Computed properties of BaSr3Cu4O6 (P1)

This crystal was derived from Ba2Cu2O3 (C2/m) by replacing 75% of the Ba by Sr in an ordered pattern.

Method
VASP relaxed the cell in HSE06, with PBE PAW potentials (O, Cu, Sr_sv, Ba_sv_GW), a 520 eV cutoff, Gaussian smearing of 0.02 eV, 25% exact exchange screened at 0.2 1/Å, and energies, forces and stresses corrected to twice the k-points along each axis by r2SCAN's change. A copy was also relaxed with r2SCAN (VASP).

Computing times, on virtual CPUs of a shared Intel Xeon server
Method | k-points | One run
HSE06 (VASP) | 2×2×2 | 6.4 min on 12 CPUs
r2SCAN (VASP) | 4×4×4 | 3.9 min on 16 CPUs
r2SCANh (VASP) | 2×2×2 | 4.8 min on 8 CPUs
One run is the wall time to compute the 14-atom cell from scratch, at fixed geometry with those k-points, plus any analysis of its bands, orbitals and charges, which differs between methods. Semilocal runs correct the energies, forces and stresses of HSE06 (VASP) for a coarse k-mesh, and a single run's time leaves them out.

The HSE06 k-mesh is coarse, which can put its gap about 0.1 eV off.

Structure
The crystal is triclinic, P1 (No. 1), with a = 6.760 Å, b = 6.798 Å, c = 6.807 Å, α = 69.4°, β = 86.9°, γ = 67.5°. Its sites are O (0.003, 0.978, 0.021), (0.016, 0.496, 0.487), (0.326, 0.635, 0.791), (0.346, 0.118, 0.289), (0.651, 0.381, 0.218), (0.655, 0.893, 0.702); Cu (0.170, 0.569, 0.642), (0.178, 0.050, 0.153), (0.829, 0.440, 0.350), (0.830, 0.934, 0.856); Ba (0.729, 0.466, 0.832); Sr (0.731, 0.974, 0.335), (0.264, 0.530, 0.166), (0.270, 0.036, 0.658).

Properties
Property | Method and value
Band gap (eV) | HSE06 gives 3.51, r2SCAN gives 2.13
Formation energy (eV/atom) | HSE06 gives −1.792, r2SCAN gives −1.880
Volume per atom (Å³) | HSE06 gives 19.24, r2SCAN gives 18.99

In HSE06 the gap is indirect; the valence edge is mainly Cu d and O p. The force field rigid-ion Morse has no result, as it relaxes the crystal to another structure.

Stability
At 0 K, the machine-learned potential MACE-MPA-0+D3(BJ) finds no imaginary vibration at the zone centre. Its HSE06 energy of mixing from Ba2Cu2O3 and Sr2Cu2O3 in the C2/m structure is +5 meV/atom.